Relaxed structures from a DFT study of Ir on Zr's site in ZrO2 (Pca21)

They can include metastable forms and reference structures, such as a clean host or a free molecule. Learned potentials proposed many of the starting structures, and made any amorphous part.

A periodic cell (IrO64Zr31, charge -3), relaxed in r2SCAN:
96
Lattice="10.5722 0 0 5.2861 -10.1442 0 5.2861 0 -10.1948" pbc="T T T"
Zr 13.273 -6.282 -10.177
Zr 16.019 -3.925 -10.185
Zr 13.381 -1.179 -10.187
Ir 10.531 -7.759 -9.787
O 19.795 -10.053 -8.877
O 14.623 -9.968 -8.911
O 17.309 -5.329 -8.921
O 12.041 -5.158 -8.872
O 14.658 -4.929 -8.922
O 9.31 -4.822 -8.9
O 11.929 -0.24 -8.923
O 6.761 -0.284 -8.815
O 8.835 -7.412 -8.543
O 16.605 -7.977 -8.364
O 13.91 -7.302 -8.402
O 5.988 -2.92 -8.352
O 11.29 -2.872 -8.351
O 13.972 -2.257 -8.396
O 8.656 -2.204 -8.333
O 11.314 -7.989 -7.932
Zr 18.352 -9.07 -7.703
Zr 15.713 -6.274 -7.679
Zr 7.752 -3.89 -7.662
Zr 10.389 -1.204 -7.656
Zr 5.144 -1.11 -7.713
Zr 13.049 -9.021 -7.633
Zr 10.443 -6.174 -7.603
Zr 13.097 -3.848 -7.622
O 14.458 -9.968 -6.358
O 6.503 -5.254 -6.38
O 9.135 -4.891 -6.354
O 14.469 -4.87 -6.39
O 11.832 -0.204 -6.391
O 9.187 -9.926 -6.346
O 11.808 -5.218 -6.339
O 6.516 -0.22 -6.297
O 7.27 -7.933 -5.923
O 15.176 -7.259 -5.891
O 7.249 -2.869 -5.814
O 12.533 -2.863 -5.782
O 4.584 -2.18 -5.847
O 9.895 -2.182 -5.804
O 12.574 -7.99 -5.737
O 9.896 -7.208 -5.724
Zr 16.051 -8.953 -5.144
Zr 10.791 -8.933 -5.071
Zr 8.096 -6.293 -5.073
Zr 13.382 -6.236 -5.15
Zr 5.482 -3.848 -5.13
Zr 13.428 -1.158 -5.077
Zr 10.743 -3.858 -5.047
Zr 8.105 -1.157 -5.05
O 12.032 -0.12 -3.861
O 9.408 -9.965 -3.804
O 14.722 -9.93 -3.83
O 6.749 -5.201 -3.842
O 12.024 -5.236 -3.815
O 9.38 -4.894 -3.797
O 14.656 -4.841 -3.849
O 6.792 -0.141 -3.755
O 13.926 -7.236 -3.473
O 6.06 -7.866 -3.429
O 6.008 -2.834 -3.294
O 3.361 -2.178 -3.259
O 8.675 -2.233 -3.318
O 11.3 -7.937 -3.22
O 8.627 -7.282 -3.245
O 11.299 -2.867 -3.244
Zr 5.108 -6.235 -2.642
Zr 7.669 -8.974 -2.471
Zr 10.387 -6.275 -2.532
Zr 7.782 -3.876 -2.542
Zr 13.049 -3.866 -2.536
Zr 5.158 -1.146 -2.526
Zr 10.416 -1.134 -2.478
Zr 13.165 -8.84 -2.447
O 1.364 -0.378 -1.362
O 8.991 -0.036 -1.384
O 14.8 -7.52 -1.313
O 11.78 -5.275 -1.284
O 6.471 -5.236 -1.302
O 3.901 -4.89 -1.283
O 9.104 -4.906 -1.257
O 9.14 -9.91 -1.249
O 6.447 -0.148 -1.233
O 7.005 -7.915 -0.738
O 12.414 -7.928 -0.666
O 9.763 -7.282 -0.728
O 1.976 -2.965 -0.656
O 7.193 -2.876 -0.742
O 9.871 -2.264 -0.725
O 4.57 -2.18 -0.714
Zr 10.688 -8.958 -0.001
Zr 13.467 -6.276 -0.031
Zr 5.442 -3.879 -0.001
Zr 2.747 -1.155 -0.005

A periodic cell (IrO64Zr31, charge +3, net moment 2 μB), relaxed in HSE06:
96
Lattice="10.5722 0 0 5.2861 -10.1442 0 5.2861 0 -10.1948" pbc="T T T"
Ir 10.809 -9.019 -10.152
Zr 16.043 -8.965 -10.176
Zr 13.394 -6.246 -10.165
Zr 10.751 -3.922 -10.184
Zr 8.175 -1.255 -10.164
Zr 13.376 -1.207 -10.187
Zr 18.56 -6.228 -10.109
O 20.053 -9.908 -8.997
O 6.706 -0.121 -8.999
O 14.705 -9.988 -8.9
O 11.984 -5.275 -8.893
O 17.266 -5.21 -8.9
O 9.345 -4.88 -8.908
O 14.624 -4.902 -8.918
O 12.077 -0.133 -8.886
O 11.228 -8.018 -8.581
O 16.576 -7.89 -8.421
O 13.903 -7.287 -8.389
O 8.63 -7.235 -8.352
O 11.293 -2.862 -8.407
O 6.013 -2.842 -8.401
O 8.648 -2.174 -8.364
O 13.937 -2.156 -8.396
Zr 13.116 -8.981 -7.625
Zr 18.313 -8.895 -7.586
Zr 10.37 -6.208 -7.618
Zr 15.672 -6.246 -7.612
Zr 7.755 -3.861 -7.618
Zr 13.035 -3.866 -7.634
Zr 5.125 -1.206 -7.621
Zr 10.455 -1.192 -7.597
O 9.123 -9.973 -6.406
O 6.478 -5.228 -6.363
O 11.762 -5.22 -6.357
O 9.14 -4.902 -6.376
O 14.394 -4.897 -6.363
O 6.504 -0.165 -6.409
O 14.417 -9.963 -6.348
O 11.76 -0.142 -6.312
O 12.449 -7.898 -5.944
O 9.831 -7.291 -5.875
O 12.483 -2.835 -5.866
O 7.178 -7.916 -5.821
O 15.114 -7.282 -5.834
O 7.204 -2.859 -5.837
O 4.562 -2.191 -5.848
O 9.849 -2.199 -5.822
Zr 10.735 -8.96 -5.114
Zr 13.357 -6.255 -5.1
Zr 8.095 -6.248 -5.096
Zr 5.441 -3.861 -5.094
Zr 10.743 -3.872 -5.076
Zr 8.088 -1.187 -5.088
Zr 13.373 -1.18 -5.082
Zr 16.005 -8.936 -5.043
O 9.369 -9.959 -3.83
O 14.639 -9.982 -3.787
O 6.712 -5.25 -3.816
O 12.026 -5.243 -3.801
O 9.366 -4.902 -3.817
O 14.657 -4.887 -3.826
O 6.716 -0.163 -3.837
O 12.024 -0.186 -3.733
O 6.034 -7.929 -3.262
O 11.331 -7.916 -3.33
O 8.657 -7.28 -3.297
O 13.986 -7.289 -3.287
O 6.026 -2.871 -3.286
O 11.318 -2.876 -3.287
O 3.386 -2.224 -3.308
O 8.659 -2.204 -3.272
Zr 7.807 -8.94 -2.554
Zr 13.04 -8.929 -2.562
Zr 5.161 -6.214 -2.638
Zr 5.127 -1.194 -2.562
Zr 10.391 -1.226 -2.563
Zr 10.412 -6.252 -2.543
Zr 7.773 -3.888 -2.537
Zr 13.069 -3.896 -2.531
O 9.122 -10.026 -1.272
O 6.492 -5.322 -1.254
O 3.853 -5.075 -1.257
O 9.132 -4.909 -1.261
O 6.539 -0.18 -1.268
O 14.553 -9.89 -1.206
O 11.749 -5.23 -1.246
O 1.113 -0.092 -1.182
O 12.522 -7.908 -0.762
O 9.794 -7.333 -0.771
O 1.914 -2.843 -0.762
O 4.567 -2.273 -0.771
O 9.835 -2.193 -0.761
O 7.141 -8.047 -0.659
O 7.22 -2.901 -0.724
O 4.637 -7.562 -0.57
Zr 10.71 -3.867 0.001

A periodic cell (IrO64Zr31, charge +2, net moment 3 μB), relaxed in HSE06:
96
Lattice="10.5722 0 0 5.2861 -10.1442 0 5.2861 0 -10.1948" pbc="T T T"
Zr 16.017 -8.94 -10.165
Zr 13.425 -6.193 -10.154
Zr 18.584 -6.272 -10.115
Zr 8.165 -1.277 -10.141
Ir 11.013 -8.9 -9.99
O 20.162 -9.918 -9.122
O 14.746 -9.995 -8.897
O 12.008 -5.242 -8.879
O 17.294 -5.222 -8.895
O 9.361 -4.867 -8.893
O 14.652 -4.875 -8.902
O 6.832 -0.064 -8.945
O 12.111 -0.11 -8.894
O 11.272 -7.915 -8.384
O 16.597 -7.878 -8.4
O 13.942 -7.26 -8.374
O 8.667 -7.239 -8.358
O 6.056 -2.813 -8.429
O 11.334 -2.835 -8.448
O 8.686 -2.192 -8.365
O 13.967 -2.147 -8.378
Zr 5.145 -1.191 -7.654
Zr 13.176 -8.935 -7.562
Zr 18.33 -8.883 -7.605
Zr 10.38 -6.155 -7.575
Zr 15.695 -6.234 -7.603
Zr 7.764 -3.866 -7.617
Zr 13.056 -3.84 -7.617
Zr 10.482 -1.192 -7.615
O 9.152 -9.953 -6.448
O 14.457 -9.973 -6.36
O 6.481 -5.222 -6.351
O 6.521 -0.154 -6.404
O 11.767 -5.197 -6.33
O 9.123 -4.892 -6.349
O 14.406 -4.887 -6.347
O 11.789 -0.145 -6.332
O 12.489 -7.917 -5.854
O 7.191 -2.854 -5.853
O 12.479 -2.822 -5.862
O 4.568 -2.179 -5.865
O 9.856 -2.208 -5.861
O 7.198 -7.921 -5.829
O 9.842 -7.274 -5.841
O 15.123 -7.286 -5.839
Zr 10.736 -8.959 -5.11
Zr 16.016 -8.953 -5.061
Zr 8.092 -6.261 -5.07
Zr 13.373 -6.247 -5.066
Zr 5.434 -3.852 -5.086
Zr 8.093 -1.191 -5.103
Zr 13.378 -1.164 -5.104
Zr 10.731 -3.846 -5.033
O 14.639 -9.977 -3.857
O 9.343 -9.958 -3.844
O 6.704 -5.254 -3.808
O 12.029 -5.243 -3.79
O 9.368 -4.934 -3.811
O 14.658 -4.898 -3.808
O 6.697 -0.199 -3.837
O 12.006 -0.195 -3.764
O 8.667 -2.272 -3.371
O 6.022 -7.934 -3.275
O 11.272 -7.933 -3.325
O 8.623 -7.287 -3.263
O 13.965 -7.295 -3.27
O 6.007 -2.877 -3.29
O 11.299 -2.883 -3.261
O 3.365 -2.235 -3.338
Zr 7.756 -8.968 -2.552
Zr 13.014 -8.979 -2.562
Zr 5.14 -6.25 -2.609
Zr 7.769 -3.895 -2.56
Zr 5.091 -1.198 -2.564
Zr 10.413 -6.271 -2.538
Zr 13.056 -3.893 -2.527
Zr 10.321 -1.188 -2.531
O 8.855 -0.079 -1.447
O 9.01 -10.053 -1.272
O 9.136 -4.893 -1.264
O 6.227 -10.128 -1.222
O 6.494 -5.343 -1.242
O 11.761 -5.241 -1.246
O 3.856 -5.088 -1.24
O 6.337 -0.159 -1.248
O 12.518 -7.928 -0.751
O 9.824 -7.295 -0.751
O 7.19 -2.909 -0.776
O 1.912 -2.842 -0.768
O 4.537 -2.301 -0.781
O 9.829 -2.242 -0.754
O 7.261 -8.003 -0.585
O 4.679 -7.634 -0.628
Zr 5.464 -3.932 0
Zr 10.727 -3.871 -0.011
Zr 8.037 -1.227 -0.025

A periodic cell (IrO64Zr31, charge +1, net moment 2 μB), relaxed in HSE06:
96
Lattice="10.5722 0 0 5.2861 -10.1442 0 5.2861 0 -10.1948" pbc="T T T"
Zr 16.012 -8.944 -10.175
Zr 13.414 -6.205 -10.157
Zr 10.748 -3.918 -10.191
Zr 8.129 -1.241 -10.172
Zr 18.602 -6.275 -10.121
Ir 11.003 -8.879 -10.003
O 20.066 -9.919 -9.058
O 6.784 -0.071 -8.951
O 14.704 -9.98 -8.914
O 12.016 -5.24 -8.886
O 17.301 -5.221 -8.9
O 9.369 -4.875 -8.898
O 14.66 -4.879 -8.902
O 12.067 -0.133 -8.908
O 16.597 -7.899 -8.398
O 13.946 -7.255 -8.362
O 6.043 -2.811 -8.422
O 11.317 -2.845 -8.429
O 8.664 -2.183 -8.385
O 13.951 -2.16 -8.371
O 11.254 -7.94 -8.275
O 8.642 -7.225 -8.347
Zr 5.123 -1.16 -7.676
Zr 13.128 -8.922 -7.581
Zr 18.361 -8.919 -7.646
Zr 10.391 -6.197 -7.586
Zr 15.704 -6.245 -7.611
Zr 7.768 -3.863 -7.621
Zr 13.055 -3.852 -7.618
Zr 10.455 -1.181 -7.637
O 9.148 -9.958 -6.416
O 14.451 -9.965 -6.375
O 6.482 -5.224 -6.355
O 14.409 -4.89 -6.35
O 6.517 -0.169 -6.4
O 11.795 -0.161 -6.357
O 11.769 -5.214 -6.335
O 9.121 -4.894 -6.35
O 4.567 -2.184 -5.863
O 9.857 -2.208 -5.872
O 7.216 -7.934 -5.841
O 12.507 -7.933 -5.819
O 9.851 -7.264 -5.805
O 15.139 -7.277 -5.829
O 7.202 -2.86 -5.846
O 12.484 -2.842 -5.848
Zr 10.738 -8.963 -5.108
Zr 16.029 -8.959 -5.087
Zr 8.09 -6.268 -5.074
Zr 13.38 -6.248 -5.066
Zr 5.439 -3.851 -5.095
Zr 8.1 -1.186 -5.109
Zr 13.383 -1.176 -5.106
Zr 10.728 -3.854 -5.046
O 14.651 -9.973 -3.864
O 9.352 -9.966 -3.838
O 6.709 -5.251 -3.807
O 12.026 -5.247 -3.795
O 9.37 -4.929 -3.81
O 14.663 -4.899 -3.81
O 6.707 -0.197 -3.835
O 12.01 -0.192 -3.791
O 8.665 -2.263 -3.368
O 6.019 -7.933 -3.291
O 11.269 -7.942 -3.306
O 13.961 -7.284 -3.257
O 6.005 -2.876 -3.29
O 11.296 -2.881 -3.266
O 3.362 -2.231 -3.325
O 8.619 -7.281 -3.25
Zr 13.025 -8.977 -2.561
Zr 5.147 -6.253 -2.6
Zr 7.772 -3.885 -2.555
Zr 5.099 -1.196 -2.561
Zr 7.745 -8.974 -2.55
Zr 10.408 -6.272 -2.539
Zr 13.053 -3.896 -2.531
Zr 10.347 -1.173 -2.524
O 8.886 -0.061 -1.444
O 9.042 -10.036 -1.279
O 9.131 -4.896 -1.263
O 6.36 -0.154 -1.258
O 6.49 -5.326 -1.244
O 11.761 -5.243 -1.25
O 3.854 -5.068 -1.246
O 1.021 -0.028 -1.246
O 1.917 -2.851 -0.767
O 7.193 -2.896 -0.77
O 4.536 -2.281 -0.773
O 9.836 -2.244 -0.751
O 12.523 -7.936 -0.742
O 9.838 -7.284 -0.74
O 7.274 -7.996 -0.606
O 4.682 -7.586 -0.621
Zr 10.728 -3.871 -0.005
Zr 8.061 -1.201 -0.018

A periodic cell (IrO64Zr31, net moment 1 μB), relaxed in HSE06:
96
Lattice="10.5722 0 0 5.2861 -10.1442 0 5.2861 0 -10.1948" pbc="T T T"
Zr 16.004 -8.944 -10.183
Zr 18.681 -6.316 -10.157
Zr 13.39 -6.222 -10.178
Zr 10.742 -3.892 -10.19
Zr 8.097 -1.209 -10.179
Ir 10.975 -8.876 -10.007
O 20.02 -9.92 -9.021
O 14.675 -9.974 -8.918
O 12.018 -5.239 -8.895
O 17.312 -5.245 -8.913
O 9.377 -4.875 -8.895
O 14.662 -4.883 -8.903
O 12.039 -0.153 -8.914
O 6.741 -0.111 -8.926
O 16.587 -7.924 -8.389
O 13.939 -7.269 -8.385
O 11.31 -2.852 -8.407
O 6.027 -2.838 -8.409
O 8.648 -2.187 -8.389
O 13.944 -2.169 -8.362
O 11.266 -7.935 -8.307
O 8.643 -7.235 -8.341
Zr 18.365 -8.941 -7.66
Zr 5.121 -1.159 -7.679
Zr 13.103 -8.936 -7.602
Zr 15.707 -6.252 -7.632
Zr 10.394 -6.205 -7.6
Zr 7.761 -3.88 -7.636
Zr 13.058 -3.864 -7.621
Zr 10.433 -1.185 -7.646
O 9.146 -9.965 -6.404
O 14.438 -9.973 -6.382
O 6.48 -5.239 -6.36
O 9.12 -4.899 -6.354
O 6.509 -0.172 -6.384
O 11.793 -0.174 -6.365
O 11.771 -5.221 -6.346
O 14.414 -4.898 -6.35
O 9.859 -2.209 -5.868
O 7.224 -7.944 -5.845
O 12.509 -7.936 -5.827
O 9.86 -7.266 -5.81
O 15.139 -7.29 -5.849
O 7.206 -2.872 -5.842
O 12.495 -2.856 -5.835
O 4.572 -2.196 -5.846
Zr 10.739 -8.962 -5.103
Zr 16.034 -8.965 -5.101
Zr 8.088 -6.27 -5.076
Zr 13.395 -6.257 -5.065
Zr 5.443 -3.874 -5.08
Zr 10.733 -3.861 -5.056
Zr 8.097 -1.195 -5.104
Zr 13.389 -1.182 -5.099
O 14.659 -9.975 -3.862
O 9.361 -9.969 -3.834
O 6.729 -5.249 -3.806
O 12.027 -5.248 -3.808
O 9.378 -4.922 -3.812
O 14.672 -4.919 -3.794
O 6.717 -0.192 -3.828
O 12.012 -0.193 -3.791
O 8.664 -2.252 -3.354
O 6.013 -7.934 -3.323
O 11.273 -7.942 -3.305
O 8.627 -7.28 -3.262
O 13.945 -7.289 -3.266
O 6.004 -2.868 -3.287
O 11.291 -2.881 -3.271
O 3.361 -2.227 -3.309
Zr 13.032 -8.978 -2.552
Zr 7.767 -3.885 -2.55
Zr 5.101 -1.191 -2.554
Zr 7.731 -8.956 -2.538
Zr 5.143 -6.301 -2.514
Zr 10.412 -6.269 -2.542
Zr 13.056 -3.901 -2.535
Zr 10.363 -1.173 -2.52
O 8.918 -0.038 -1.428
O 9.052 -10.01 -1.276
O 6.495 -5.252 -1.255
O 11.775 -5.249 -1.266
O 9.133 -4.898 -1.266
O 6.374 -0.153 -1.262
O 3.851 -4.987 -1.243
O 1.059 -0.049 -1.231
O 7.197 -2.868 -0.761
O 1.92 -2.848 -0.763
O 4.541 -2.242 -0.754
O 7.225 -7.919 -0.704
O 12.499 -7.949 -0.739
O 4.646 -7.42 -0.675
O 9.844 -7.277 -0.743
O 9.848 -2.243 -0.741
Zr 10.743 -3.889 -0.004
Zr 8.078 -1.189 -0.008

A periodic cell (IrO64Zr31, charge -1), relaxed in HSE06:
96
Lattice="10.5722 0 0 5.2861 -10.1442 0 5.2861 0 -10.1948" pbc="T T T"
Zr 16.007 -8.943 -10.192
Zr 18.725 -6.325 -10.176
Zr 13.384 -6.226 -10.19
Ir 11.04 -8.886 -9.94
O 20.024 -9.937 -9.002
O 14.66 -9.97 -8.941
O 17.307 -5.255 -8.921
O 12.009 -5.248 -8.899
O 9.372 -4.87 -8.903
O 14.656 -4.884 -8.908
O 6.745 -0.18 -8.896
O 12.034 -0.16 -8.929
O 16.573 -7.941 -8.378
O 13.923 -7.262 -8.383
O 6.011 -2.864 -8.397
O 11.304 -2.857 -8.403
O 8.643 -2.193 -8.399
O 13.939 -2.178 -8.356
O 8.628 -7.229 -8.332
O 11.224 -7.945 -8.151
Zr 18.371 -8.95 -7.675
Zr 7.755 -3.883 -7.65
Zr 5.121 -1.165 -7.678
Zr 10.413 -1.18 -7.666
Zr 13.061 -8.928 -7.622
Zr 15.707 -6.254 -7.643
Zr 10.387 -6.205 -7.596
Zr 13.054 -3.872 -7.628
O 9.144 -9.964 -6.402
O 14.43 -9.969 -6.399
O 6.477 -5.245 -6.363
O 14.415 -4.896 -6.356
O 6.501 -0.179 -6.371
O 11.79 -0.179 -6.389
O 11.772 -5.221 -6.346
O 9.111 -4.891 -6.349
O 9.86 -2.204 -5.876
O 7.233 -7.952 -5.846
O 12.53 -7.955 -5.778
O 15.147 -7.28 -5.85
O 9.86 -7.244 -5.765
O 7.204 -2.871 -5.847
O 12.496 -2.861 -5.833
O 4.57 -2.199 -5.834
Zr 10.74 -8.953 -5.107
Zr 16.033 -8.967 -5.123
Zr 8.08 -6.272 -5.07
Zr 13.401 -6.257 -5.064
Zr 5.445 -3.884 -5.078
Zr 10.728 -3.858 -5.06
Zr 8.095 -1.19 -5.113
Zr 13.388 -1.181 -5.109
O 14.659 -9.969 -3.874
O 9.357 -9.966 -3.841
O 6.74 -5.232 -3.812
O 12.023 -5.248 -3.815
O 9.38 -4.917 -3.812
O 14.669 -4.919 -3.796
O 6.715 -0.194 -3.827
O 12.004 -0.188 -3.83
O 8.659 -2.25 -3.366
O 11.262 -7.952 -3.283
O 6.007 -7.935 -3.334
O 13.931 -7.282 -3.259
O 5.999 -2.865 -3.286
O 11.288 -2.876 -3.276
O 3.353 -2.213 -3.302
O 8.619 -7.27 -3.241
Zr 13.033 -8.982 -2.552
Zr 7.77 -3.878 -2.554
Zr 5.104 -1.182 -2.56
Zr 7.713 -8.967 -2.541
Zr 5.13 -6.329 -2.475
Zr 10.411 -6.268 -2.544
Zr 13.055 -3.898 -2.541
Zr 10.379 -1.157 -2.518
O 8.915 -0.05 -1.444
O 9.074 -9.99 -1.291
O 11.785 -5.253 -1.279
O 6.503 -5.239 -1.26
O 3.854 -4.936 -1.251
O 9.138 -4.894 -1.27
O 6.38 -0.153 -1.27
O 1.111 -0.104 -1.277
O 1.925 -2.862 -0.755
O 7.201 -2.864 -0.757
O 4.548 -2.221 -0.752
O 12.512 -7.964 -0.728
O 7.263 -7.929 -0.705
O 4.645 -7.327 -0.679
O 9.869 -7.256 -0.725
O 9.855 -2.248 -0.739
Zr 5.451 -3.884 -0.004
Zr 10.749 -3.9 -0.009
Zr 2.796 -1.187 -0.015
Zr 8.093 -1.187 -0.011

A periodic cell (IrO64Zr31, charge -2, net moment 1 μB), relaxed in HSE06:
96
Lattice="10.5722 0 0 5.2861 -10.1442 0 5.2861 0 -10.1948" pbc="T T T"
Zr 18.694 -6.283 -10.19
Ir 10.932 -8.712 -9.883
O 14.641 -9.977 -8.968
O 19.928 -9.875 -8.984
O 11.997 -0.176 -8.963
O 11.975 -5.282 -8.888
O 17.274 -5.255 -8.913
O 9.341 -4.858 -8.923
O 14.63 -4.887 -8.909
O 6.7 -0.137 -8.948
O 16.547 -7.951 -8.376
O 13.865 -7.265 -8.367
O 5.995 -2.855 -8.385
O 11.291 -2.878 -8.398
O 8.627 -2.184 -8.38
O 13.931 -2.166 -8.376
O 8.609 -7.204 -8.302
Zr 18.351 -8.959 -7.704
O 11.18 -8.069 -7.654
Zr 7.75 -3.878 -7.66
Zr 10.4 -1.182 -7.69
Zr 5.119 -1.12 -7.723
Zr 13.037 -8.965 -7.625
Zr 15.686 -6.253 -7.647
Zr 10.367 -6.239 -7.568
Zr 13.05 -3.881 -7.645
O 9.162 -9.952 -6.419
O 14.452 -9.977 -6.419
O 6.473 -5.249 -6.367
O 9.125 -4.894 -6.367
O 14.417 -4.889 -6.365
O 6.546 -0.259 -6.38
O 11.804 -0.181 -6.439
O 11.789 -5.249 -6.338
O 4.584 -2.193 -5.859
O 9.876 -2.207 -5.869
O 7.245 -7.957 -5.845
O 15.167 -7.257 -5.844
O 7.232 -2.907 -5.82
O 12.506 -2.871 -5.844
O 12.641 -8.039 -5.608
O 9.863 -7.172 -5.642
Zr 16.039 -8.972 -5.152
Zr 10.781 -8.921 -5.181
Zr 8.068 -6.268 -5.058
Zr 13.411 -6.255 -5.051
Zr 5.446 -3.874 -5.091
Zr 10.739 -3.875 -5.068
Zr 8.109 -1.198 -5.119
Zr 13.407 -1.176 -5.14
O 9.368 -9.957 -3.88
O 14.66 -9.964 -3.89
O 12 -0.162 -3.92
O 6.731 -5.232 -3.799
O 12.023 -5.244 -3.809
O 9.371 -4.895 -3.81
O 14.676 -4.919 -3.808
O 6.712 -0.196 -3.846
O 5.991 -7.953 -3.336
O 11.25 -7.968 -3.251
O 5.998 -2.86 -3.291
O 11.29 -2.877 -3.277
O 3.358 -2.205 -3.321
O 8.656 -2.238 -3.346
O 8.598 -7.253 -3.213
O 13.934 -7.254 -3.216
Zr 7.72 -9.005 -2.567
Zr 13.043 -8.98 -2.583
Zr 5.119 -1.155 -2.593
Zr 5.136 -6.32 -2.482
Zr 10.387 -6.283 -2.548
Zr 7.771 -3.871 -2.546
Zr 13.051 -3.881 -2.534
Zr 10.412 -1.149 -2.529
O 1.399 -0.398 -1.433
O 8.991 0 -1.444
O 9.174 -9.928 -1.308
O 11.77 -5.273 -1.277
O 6.487 -5.223 -1.253
O 3.847 -4.904 -1.275
O 9.116 -4.9 -1.265
O 6.446 -0.171 -1.299
O 7.201 -7.925 -0.786
O 4.554 -2.201 -0.768
O 12.514 -7.971 -0.717
O 4.595 -7.227 -0.659
O 9.851 -7.248 -0.696
O 1.958 -2.946 -0.693
O 7.206 -2.858 -0.745
O 9.872 -2.23 -0.738
Zr 2.793 -1.162 -0.064
Zr 10.729 -8.956 -0.03
Zr 8.051 -6.271 -0.004
Zr 5.429 -3.881 -0.006
Zr 10.741 -3.904 -0.004
Zr 8.104 -1.161 -0.04

A periodic cell (IrO64Zr31, charge -3), relaxed in HSE06:
96
Lattice="10.5722 0 0 5.2861 -10.1442 0 5.2861 0 -10.1948" pbc="T T T"
Zr 18.673 -6.256 -10.18
Zr 13.37 -6.243 -10.187
Zr 16.026 -3.866 -10.166
Zr 8.09 -1.172 -10.156
Zr 13.391 -1.187 -10.156
O 14.655 -9.993 -8.95
O 11.945 -0.22 -8.956
O 19.818 -10.057 -8.886
O 11.983 -5.283 -8.902
O 17.275 -5.265 -8.89
O 9.339 -4.885 -8.909
O 14.638 -4.92 -8.914
O 6.793 -0.29 -8.799
O 16.561 -7.963 -8.424
O 8.627 -7.257 -8.376
O 13.904 -7.298 -8.418
O 5.984 -2.888 -8.365
O 11.284 -2.9 -8.371
O 13.94 -2.281 -8.396
O 8.669 -2.252 -8.348
O 11.27 -7.972 -7.882
Zr 18.374 -9.004 -7.747
Zr 15.682 -6.284 -7.664
Zr 10.39 -1.204 -7.668
Zr 5.131 -1.113 -7.707
Zr 12.985 -8.969 -7.647
Zr 10.351 -6.289 -7.573
Zr 7.747 -3.909 -7.614
Zr 13.034 -3.91 -7.634
O 14.427 -9.996 -6.415
O 9.157 -9.947 -6.372
O 14.399 -4.902 -6.368
O 11.81 -0.206 -6.419
O 6.43 -5.253 -6.343
O 11.756 -5.258 -6.326
O 9.073 -4.92 -6.324
O 6.491 -0.198 -6.32
O 17.814 -7.952 -5.996
O 15.114 -7.294 -5.913
O 7.212 -2.86 -5.825
O 12.503 -2.875 -5.825
O 4.562 -2.191 -5.834
O 9.864 -2.209 -5.826
O 9.827 -7.225 -5.686
O 12.581 -8.008 -5.627
Zr 16.061 -8.953 -5.192
Zr 10.75 -8.931 -5.11
Zr 13.397 -6.253 -5.072
Zr 5.446 -3.862 -5.076
Zr 10.723 -3.882 -5.058
Zr 8.092 -1.164 -5.11
Zr 13.404 -1.181 -5.115
Zr 7.994 -6.347 -5.001
O 14.656 -9.917 -3.882
O 11.984 -0.114 -3.873
O 9.368 -9.971 -3.842
O 12.033 -5.235 -3.79
O 6.785 -5.109 -3.81
O 9.395 -4.885 -3.778
O 14.688 -4.915 -3.813
O 6.726 -0.171 -3.81
O 6.218 -7.658 -3.711
O 13.963 -7.251 -3.27
O 5.998 -2.82 -3.271
O 11.3 -2.841 -3.275
O 3.35 -2.194 -3.29
O 8.655 -2.176 -3.308
O 11.277 -7.947 -3.231
O 8.674 -7.265 -3.22
Zr 13.055 -8.939 -2.575
Zr 7.7 -8.948 -2.528
Zr 5.15 -6.353 -2.502
Zr 10.412 -6.25 -2.528
Zr 13.054 -3.863 -2.518
Zr 7.786 -3.834 -2.524
Zr 5.117 -1.15 -2.547
Zr 10.401 -1.109 -2.54
O 14.317 -10.028 -1.32
O 9.155 -9.922 -1.284
O 6.495 -5.231 -1.271
O 11.774 -5.247 -1.25
O 3.855 -4.859 -1.266
O 9.132 -4.883 -1.254
O 1.367 -0.401 -1.296
O 6.481 -0.169 -1.287
Ir 5.468 -8.898 -1.009
O 7.202 -7.887 -0.793
O 9.856 -2.211 -0.751
O 12.51 -7.946 -0.736
O 4.535 -7.161 -0.721
O 9.853 -7.249 -0.711
O 1.956 -2.931 -0.672
O 7.2 -2.878 -0.712
O 4.574 -2.189 -0.73
Zr 10.725 -8.962 -0.028
Zr 5.428 -3.895 0
